Relaxed structures: ZrSi

Films of ZrSi with (110) faces were cut to different thicknesses. Each has the bulk's composition, and bare surfaces. The in-plane lattice was held at the bulk's, and all atoms relaxed.

ZrSi (Pnma), relaxed in r2SCAN+SOC:
{"group": "Pnma", "cell": {"a": 7.006, "b": 3.795, "c": 5.314}, "sites": [["Si", "4c", 0.0424, 0.25, 0.6369], ["Zr", "4c", 0.176, 0.25, 0.1252]]}

The (110) surface of ZrSi (Pnma), 5.0 Å film, relaxed in r2SCAN:
12
Lattice="7.968 0 0 0 5.3145 0 0 0 17.6913" pbc="T T F"
Si 2.844 0.629 6.443
Zr 3.6 3.242 7.076
Zr 0.627 2.018 7.559
Si 1.336 4.652 7.712
Si 5.927 1.985 8.059
Zr 6.781 4.654 8.678
Zr 3.707 0.661 9.013
Si 4.561 3.329 9.633
Si 1.184 0.662 9.98
Zr 1.893 3.297 10.132
Zr 6.888 2.072 10.616
Si 7.645 4.685 11.249

The (110) surface of ZrSi (Pnma), 5.0 Å film, relaxed in PBEsol:
12
Lattice="7.9036 0 0 0 5.2771 0 0 0 17.6913" pbc="T T F"
Si 2.86 0.641 6.474
Zr 3.583 3.242 7.101
Zr 0.632 2.007 7.575
Si 1.333 4.624 7.729
Si 5.877 1.971 8.049
Zr 6.716 4.619 8.656
Zr 3.688 0.658 9.035
Si 4.526 3.306 9.642
Si 1.166 0.653 9.962
Zr 1.868 3.27 10.116
Zr 6.821 2.036 10.59
Si 7.544 4.636 11.217

The (110) surface of ZrSi (Pnma), 5.0 Å film, relaxed in r2SCAN+SOC:
12
Lattice="7.9676 0 0 0 5.3143 0 0 0 17.6913" pbc="T T F"
Si 2.844 0.629 6.443
Zr 3.6 3.242 7.075
Zr 0.627 2.018 7.559
Si 1.336 4.652 7.712
Si 5.927 1.985 8.059
Zr 6.781 4.653 8.678
Zr 3.707 0.661 9.013
Si 4.561 3.329 9.633
Si 1.184 0.663 9.98
Zr 1.893 3.297 10.132
Zr 6.887 2.072 10.616
Si 7.644 4.685 11.249

The (110) surface of ZrSi (Pnma), 6.6 Å film, relaxed in r2SCAN:
16
Lattice="7.968 0 0 0 5.3145 0 0 0 19.349" pbc="T T F"
Si 2.843 0.635 6.478
Zr 3.608 3.312 7.026
Zr 0.635 2.004 7.532
Si 1.333 4.623 7.722
Si 5.923 2.011 8.016
Zr 6.763 4.674 8.681
Zr 3.699 0.64 9.096
Si 4.539 3.359 9.509
Si 1.057 0.701 9.841
Zr 1.898 3.297 10.253
Zr 6.801 2.017 10.668
Si 7.642 4.668 11.333
Si 4.264 1.966 11.627
Zr 4.961 4.661 11.817
Zr 1.988 0.655 12.323
Si 2.753 3.292 12.871

The (110) surface of ZrSi (Pnma), 6.6 Å film, relaxed in PBEsol:
16
Lattice="7.9036 0 0 0 5.2771 0 0 0 19.349" pbc="T T F"
Si 2.861 0.653 6.512
Zr 3.6 3.303 7.047
Zr 0.64 1.991 7.543
Si 1.332 4.589 7.727
Si 5.882 1.98 8.031
Zr 6.708 4.63 8.685
Zr 3.675 0.633 9.117
Si 4.502 3.33 9.52
Si 1.049 0.691 9.829
Zr 1.876 3.272 10.232
Zr 6.747 1.991 10.664
Si 7.573 4.618 11.318
Si 4.219 1.95 11.622
Zr 4.911 4.629 11.806
Zr 1.951 0.665 12.302
Si 2.69 3.292 12.837

The (110) surface of ZrSi (Pnma), 6.6 Å film, relaxed in r2SCAN+SOC:
16
Lattice="7.9676 0 0 0 5.3143 0 0 0 19.349" pbc="T T F"
Si 2.842 0.635 6.478
Zr 3.608 3.312 7.026
Zr 0.635 2.003 7.532
Si 1.333 4.623 7.723
Si 5.923 2.011 8.018
Zr 6.763 4.674 8.681
Zr 3.698 0.641 9.096
Si 4.539 3.359 9.509
Si 1.057 0.702 9.84
Zr 1.898 3.298 10.253
Zr 6.8 2.017 10.668
Si 7.641 4.668 11.331
Si 4.263 1.966 11.627
Zr 4.961 4.661 11.817
Zr 1.987 0.655 12.323
Si 2.754 3.292 12.871

The (110) surface of ZrSi (Pnma), 8.3 Å film, relaxed in r2SCAN:
20
Lattice="7.968 0 0 0 5.3145 0 0 0 21.0068" pbc="T T F"
Si 2.848 0.628 6.466
Zr 3.599 3.273 7.044
Zr 0.624 1.986 7.526
Si 1.333 4.602 7.695
Si 5.931 1.982 8.038
Zr 6.756 4.649 8.643
Zr 3.695 0.643 9.08
Si 4.541 3.374 9.529
Si 1.057 0.693 9.811
Zr 1.889 3.305 10.255
Zr 6.783 2.009 10.752
Si 7.616 4.622 11.196
Si 4.132 1.941 11.477
Zr 4.977 4.671 11.927
Zr 1.916 0.665 12.363
Si 2.741 3.333 12.969
Si 7.339 0.712 13.312
Zr 0.08 3.328 13.481
Zr 5.074 2.041 13.963
Si 5.824 4.687 14.541

The (110) surface of ZrSi (Pnma), 8.3 Å film, relaxed in PBEsol:
20
Lattice="7.9036 0 0 0 5.2771 0 0 0 21.0068" pbc="T T F"
Si 2.861 0.651 6.499
Zr 3.591 3.271 7.067
Zr 0.634 1.979 7.547
Si 1.337 4.575 7.715
Si 5.893 1.957 8.053
Zr 6.706 4.614 8.652
Zr 3.673 0.64 9.096
Si 4.509 3.351 9.537
Si 1.055 0.697 9.816
Zr 1.874 3.288 10.252
Zr 6.728 1.989 10.755
Si 7.547 4.58 11.19
Si 4.093 1.926 11.47
Zr 4.929 4.637 11.911
Zr 1.896 0.664 12.355
Si 2.709 3.321 12.953
Si 7.265 0.702 13.291
Zr 0.065 3.298 13.46
Zr 5.011 2.006 13.94
Si 5.742 4.626 14.507

The (110) surface of ZrSi (Pnma), 8.3 Å film, relaxed in r2SCAN+SOC:
20
Lattice="7.9676 0 0 0 5.3143 0 0 0 21.0068" pbc="T T F"
Si 2.848 0.628 6.466
Zr 3.599 3.273 7.044
Zr 0.624 1.986 7.526
Si 1.333 4.602 7.695
Si 5.931 1.981 8.038
Zr 6.756 4.649 8.644
Zr 3.695 0.643 9.08
Si 4.541 3.374 9.529
Si 1.056 0.693 9.811
Zr 1.889 3.305 10.255
Zr 6.783 2.009 10.752
Si 7.616 4.621 11.196
Si 4.131 1.941 11.477
Zr 4.977 4.671 11.927
Zr 1.916 0.665 12.363
Si 2.741 3.333 12.968
Si 7.339 0.712 13.312
Zr 0.08 3.328 13.481
Zr 5.073 2.041 13.963
Si 5.824 4.687 14.541

The (110) surface of ZrSi (Pnma), 9.9 Å film, relaxed in r2SCAN:
24
Lattice="7.968 0 0 0 5.3145 0 0 0 22.6646" pbc="T T F"
Si 2.83 0.657 6.457
Zr 3.602 3.291 7.026
Zr 0.629 2.006 7.534
Si 1.332 4.621 7.692
Si 5.929 1.991 8.03
Zr 6.759 4.666 8.651
Zr 3.687 0.652 9.066
Si 4.532 3.389 9.515
Si 1.057 0.697 9.827
Zr 1.886 3.321 10.227
Zr 6.778 2.002 10.743
Si 7.617 4.594 11.218
Si 4.132 1.937 11.447
Zr 4.97 4.659 11.922
Zr 1.894 0.664 12.437
Si 2.724 3.354 12.837
Si 7.216 0.732 13.15
Zr 0.093 3.309 13.599
Zr 4.989 2.009 14.013
Si 5.819 4.648 14.635
Si 2.448 1.964 14.972
Zr 3.151 4.663 15.131
Zr 0.178 0.634 15.639
Si 0.95 3.315 16.208

The (110) surface of ZrSi (Pnma), 9.9 Å film, relaxed in PBEsol:
24
Lattice="7.9036 0 0 0 5.2771 0 0 0 22.6646" pbc="T T F"
Si 2.848 0.673 6.498
Zr 3.598 3.284 7.059
Zr 0.642 1.994 7.557
Si 1.338 4.588 7.718
Si 5.893 1.963 8.05
Zr 6.711 4.627 8.664
Zr 3.668 0.646 9.093
Si 4.504 3.362 9.533
Si 1.057 0.698 9.836
Zr 1.874 3.299 10.231
Zr 6.725 1.98 10.742
Si 7.552 4.549 11.211
Si 4.101 1.911 11.453
Zr 4.928 4.619 11.923
Zr 1.876 0.66 12.433
Si 2.693 3.336 12.829
Si 7.149 0.724 13.132
Zr 0.081 3.285 13.572
Zr 4.943 1.988 14.001
Si 5.76 4.601 14.614
Si 2.411 1.95 14.946
Zr 3.108 4.632 15.107
Zr 0.152 0.646 15.605
Si 0.902 3.311 16.166

The (110) surface of ZrSi (Pnma), 9.9 Å film, relaxed in r2SCAN+SOC:
24
Lattice="7.9676 0 0 0 5.3143 0 0 0 22.6646" pbc="T T F"
Si 2.829 0.657 6.456
Zr 3.602 3.29 7.027
Zr 0.63 2.006 7.534
Si 1.333 4.621 7.692
Si 5.93 1.991 8.03
Zr 6.76 4.665 8.652
Zr 3.687 0.653 9.065
Si 4.533 3.389 9.515
Si 1.057 0.697 9.828
Zr 1.886 3.321 10.227
Zr 6.778 2.002 10.743
Si 7.616 4.593 11.218
Si 4.131 1.936 11.447
Zr 4.97 4.659 11.921
Zr 1.894 0.664 12.438
Si 2.723 3.354 12.837
Si 7.215 0.732 13.15
Zr 0.093 3.31 13.599
Zr 4.988 2.008 14.013
Si 5.818 4.648 14.634
Si 2.448 1.964 14.972
Zr 3.15 4.663 15.13
Zr 0.178 0.633 15.638
Si 0.951 3.314 16.209
